Relaxed structures: GeBi2Te4

A uniaxial stress strained a sheet of GeBi2Te4 in its plane, at right angles to a shortest lattice vector. Positive strain is tensile. The atoms and the rest of the lattice relaxed, so that the only stress is the imposed one.

A sheet of GeBi2Te4, -1.6% uniaxial strain in its plane, at right angles to a shortest lattice vector, relaxed in PBE (GPAW):
7
Lattice="3.7189 -2.1903 0 0 4.3805 0 0 0 23.7293" pbc="T T F"
Te 0.052 0 6.304
Bi 1.276 2.19 8.062
Te 2.493 0 10.187
Ge 0 0 11.865
Te 1.226 2.19 13.542
Bi 2.442 0 15.667
Te 3.667 2.19 17.425

A sheet of GeBi2Te4, -0.8% uniaxial strain in its plane, at right angles to a shortest lattice vector, relaxed in PBE (GPAW):
7
Lattice="3.7492 -2.186 0 0 4.3719 0 0 0 23.7293" pbc="T T F"
Te 0.025 0 6.32
Bi 1.268 2.186 8.072
Te 2.506 0 10.191
Ge 0 0 11.865
Te 1.243 2.186 13.538
Bi 2.481 0 15.657
Te 3.724 2.186 17.41

A sheet of GeBi2Te4, +0.8% uniaxial strain in its plane, at right angles to a shortest lattice vector, relaxed in PBE (GPAW):
7
Lattice="3.8096 -2.1782 0 0 4.3564 0 0 0 23.7293" pbc="T T F"
Te 3.785 2.178 6.352
Bi 1.252 2.178 8.092
Te 2.534 0 10.199
Ge 0 0 11.865
Te 1.276 2.178 13.53
Bi 2.557 0 15.638
Te 0.024 0 17.377

A sheet of GeBi2Te4, +1.6% uniaxial strain in its plane, at right angles to a shortest lattice vector, relaxed in PBE (GPAW):
7
Lattice="3.8399 -2.1746 0 0 4.3493 0 0 0 23.7293" pbc="T T F"
Te 3.792 2.175 6.368
Bi 1.246 2.175 8.101
Te 2.548 0 10.203
Ge 0 0 11.865
Te 1.292 2.175 13.526
Bi 2.594 0 15.628
Te 0.048 0 17.361

A sheet of GeBi2Te4, +1.6% uniaxial strain in its plane, at right angles to a shortest lattice vector, other dimensions held, relaxed in PBE (GPAW):
7
Lattice="3.8399 -2.182 0 0 4.3641 0 0 0 23.7293" pbc="T T F"
Te 3.8 2.182 6.377
Bi 1.252 2.182 8.107
Te 2.55 0 10.206
Ge 0 0 11.865
Te 1.29 2.182 13.524
Bi 2.588 0 15.622
Te 0.039 0 17.352
